Relaxed structures: TiPtSi

The amount of As in TiPtSi was varied, by putting it in place of one Si atom in cells of 24 and 12 atoms. In each cell the atoms and the lattice relaxed.

As substituting for Si in TiPtSi (Pnma), 12.5% As, relaxed in PBE (VASP):
24
Lattice="-6.3837 3.8295 0.0144 6.3837 3.8295 -0.0144 0.0169 -3.8295 -7.4173" pbc="T T T"
Pt -0.947 -0.973 -6.932
Pt -0.947 2.887 -6.932
Si 1.573 -0.98 -6.516
Si 1.573 2.895 -6.516
Ti -2.994 0.957 -6.134
Ti 3.388 0.957 -6.128
Ti 0.186 0.957 -4.997
Ti 0.199 4.787 -5.017
Si -1.608 -0.971 -4.624
Si -1.608 2.886 -4.624
Pt 2.285 2.831 -4.244
Pt -4.099 2.913 -4.229
Pt -2.193 0.957 -3.259
Pt 4.164 0.957 -3.224
Si 1.661 0.957 -2.791
As 1.576 4.787 -2.759
Ti -0.183 -0.92 -2.397
Ti -0.183 2.834 -2.397
Ti -3.372 2.855 -1.292
Ti 3.012 2.889 -1.307
Si -1.566 0.957 -0.923
Si -1.564 4.787 -0.908
Pt 0.937 0.957 -0.491
Pt 0.911 4.787 -0.368

As substituting for Si in TiPtSi (Pnma), 25% As, spin-polarized, relaxed in PBE (VASP):
12
Lattice="0 -3.845 0 -6.3981 0 0.0369 0.0434 0 -7.4412" pbc="T T T"
Pt -0.949 -0.961 -6.948
Si -4.796 -0.961 -6.519
Ti -2.973 -2.884 -6.145
Ti -6.183 -2.884 -4.989
Si -1.575 -0.961 -4.633
Pt -4.061 -0.961 -4.279
Pt -2.156 -2.884 -3.255
As -4.784 -2.884 -2.731
Ti -0.19 -0.961 -2.383
Ti -3.389 -0.961 -1.29
Si -1.575 -2.884 -0.915
Pt -5.498 -2.884 -0.339
